Relaxed structures: TaNb5N6

Films of TaNb5N6 with (10-10) faces were cut to different thicknesses. Each has the bulk's composition, and bare surfaces. Indices refer to the conventional cell of the ordered crystal (P-62m). On the hexagonal axes of the simpler crystal in which Ta and Nb aren't told apart, (10-10) is of the type {11-20}. The in-plane lattice was held at the bulk's, and all atoms relaxed.

The (10-10) surface of TaNb5N6 (P-62m), 4.4 Å film, relaxed in PBE:
12
Lattice="5.1259 0 0 0 5.7714 0 0 0 15.9594" pbc="T T F"
Nb 4.403 1.443 6.598
N 0.756 2.899 6.642
Nb 4.379 4.329 6.581
N 0.756 5.758 6.642
Nb 1.704 1.443 7.98
N 3.388 2.899 7.98
Ta 1.687 4.329 7.98
N 3.388 5.759 7.98
N 0.756 2.899 9.318
N 0.756 5.758 9.318
Nb 4.403 1.443 9.362
Nb 4.379 4.329 9.378

The (10-10) surface of TaNb5N6 (P-62m), 8.9 Å film, relaxed in PBE:
24
Lattice="5.1259 0 0 0 5.7714 0 0 0 20.3985" pbc="T T F"
Nb 4.386 1.443 6.597
Nb 4.377 4.329 6.583
N 0.731 2.894 6.665
N 0.731 5.763 6.665
Nb 1.711 1.443 7.953
N 3.393 2.893 7.964
Ta 1.701 4.329 7.953
N 3.393 5.764 7.964
Nb 4.287 1.443 9.464
N 0.881 2.891 9.457
Nb 4.282 4.329 9.461
N 0.881 5.766 9.457
Nb 1.724 1.443 10.935
N 3.444 2.891 10.941
Nb 1.719 4.329 10.938
N 3.444 5.766 10.941
Nb 4.274 1.443 12.446
N 0.83 2.893 12.435
Ta 4.264 4.329 12.445
N 0.83 5.764 12.435
N 3.294 2.894 13.733
N 3.294 5.763 13.733
Nb 1.823 1.443 13.801
Nb 1.814 4.329 13.815

The (10-10) surface of TaNb5N6 (P-62m), 13.3 Å film, relaxed in PBE:
36
Lattice="5.1259 0 0 0 5.7714 0 0 0 24.8376" pbc="T T F"
Nb 4.382 1.443 6.599
Nb 4.373 4.329 6.585
N 0.727 2.894 6.669
N 0.727 5.763 6.669
Nb 1.706 1.443 7.956
N 3.39 2.892 7.962
Ta 1.697 4.329 7.957
N 3.39 5.765 7.962
Nb 4.279 1.443 9.462
N 0.878 2.89 9.458
Nb 4.276 4.329 9.459
N 0.878 5.767 9.458
Nb 1.72 1.443 10.937
N 3.432 2.89 10.949
Nb 1.72 4.329 10.938
N 3.432 5.767 10.949
Nb 4.281 1.443 12.419
N 0.846 2.89 12.419
Ta 4.28 4.329 12.419
N 0.846 5.767 12.419
Nb 1.72 1.443 13.901
N 3.432 2.89 13.888
Nb 1.72 4.329 13.9
N 3.432 5.767 13.888
Nb 4.279 1.443 15.376
N 0.878 2.89 15.38
Nb 4.276 4.329 15.378
N 0.878 5.767 15.38
Nb 1.706 1.443 16.882
N 3.39 2.892 16.875
Ta 1.697 4.329 16.881
N 3.39 5.765 16.875
Nb 4.382 1.443 18.239
N 0.727 2.894 18.169
N 0.727 5.763 18.169
Nb 4.373 4.329 18.252
